Relaxed structures: ZrS2

A uniaxial stress strained a sheet of ZrS2 along a shortest lattice vector. Positive strain is tensile. The atoms and the rest of the lattice relaxed, so that the only stress is the imposed one.

A sheet of ZrS2, +1% uniaxial strain along a shortest lattice vector, relaxed in r2SCAN (VASP):
3
Lattice="3.7278 0 0 -1.8639 3.1902 0 0 0 15.9191" pbc="T T F"
S 1.864 1.058 6.53
Zr 0 0 7.96
S 0 2.132 9.389

A sheet of ZrS2, +1% uniaxial strain along a shortest lattice vector, relaxed in LDA (GPAW):
3
Lattice="3.6342 0 0 -1.8171 3.1102 0 0 0 15.9191" pbc="T T F"
S 1.817 1.031 6.526
Zr 0 0 7.96
S 0 2.08 9.393

A sheet of ZrS2, +1% uniaxial strain along a shortest lattice vector, relaxed in PBE (VASP):
3
Lattice="3.7204 0 0 -1.8602 3.1841 0 0 0 15.9191" pbc="T T F"
S 1.86 1.056 6.517
Zr 0 0 7.96
S 0 2.128 9.402

A sheet of ZrS2, +2% uniaxial strain along a shortest lattice vector, relaxed in r2SCAN (VASP):
3
Lattice="3.7647 0 0 -1.8823 3.1839 0 0 0 15.9191" pbc="T T F"
S 1.882 1.051 6.537
Zr 0 0 7.96
S 0 2.133 9.382

A sheet of ZrS2, +2% uniaxial strain along a shortest lattice vector, relaxed in LDA (GPAW):
3
Lattice="3.6702 0 0 -1.8351 3.1041 0 0 0 15.9191" pbc="T T F"
S 1.835 1.022 6.533
Zr 0 0 7.96
S 0 2.082 9.386

A sheet of ZrS2, +2% uniaxial strain along a shortest lattice vector, relaxed in PBE (VASP):
3
Lattice="3.7572 0 0 -1.8786 3.1778 0 0 0 15.9191" pbc="T T F"
S 1.879 1.049 6.524
Zr 0 0 7.96
S 0 2.129 9.395

A sheet of ZrS2, +4% uniaxial strain along a shortest lattice vector, relaxed in r2SCAN (VASP):
3
Lattice="3.8385 0 0 -1.9193 3.1712 0 0 0 15.9191" pbc="T T F"
S 1.919 1.037 6.551
Zr 0 0 7.96
S 0 2.134 9.369

A sheet of ZrS2, +4% uniaxial strain along a shortest lattice vector, relaxed in LDA (GPAW):
3
Lattice="3.7422 0 0 -1.8711 3.0917 0 0 0 15.9191" pbc="T T F"
S 1.871 1.007 6.547
Zr 0 0 7.96
S 0 2.085 9.372

A sheet of ZrS2, +4% uniaxial strain along a shortest lattice vector, relaxed in PBE (VASP):
3
Lattice="3.8309 0 0 -1.9154 3.1649 0 0 0 15.9191" pbc="T T F"
S 1.915 1.034 6.538
Zr 0 0 7.96
S 0 2.131 9.381

A sheet of ZrS2, +4% uniaxial strain along a shortest lattice vector, other dimensions held, relaxed in r2SCAN (VASP):
3
Lattice="3.8385 0 0 -1.9193 3.1964 0 0 0 15.9191" pbc="T T F"
S 1.919 1.049 6.558
Zr 0 0 7.96
S 0 2.147 9.362

A sheet of ZrS2, +4% uniaxial strain along a shortest lattice vector, other dimensions held, relaxed in LDA (GPAW):
3
Lattice="3.7422 0 0 -1.8711 3.1162 0 0 0 15.9191" pbc="T T F"
S 1.871 1.019 6.554
Zr 0 0 7.96
S 0 2.097 9.365

A sheet of ZrS2, +4% uniaxial strain along a shortest lattice vector, other dimensions held, relaxed in PBE (VASP):
3
Lattice="3.8309 0 0 -1.9154 3.19 0 0 0 15.9191" pbc="T T F"
S 1.915 1.046 6.545
Zr 0 0 7.96
S 0 2.144 9.374
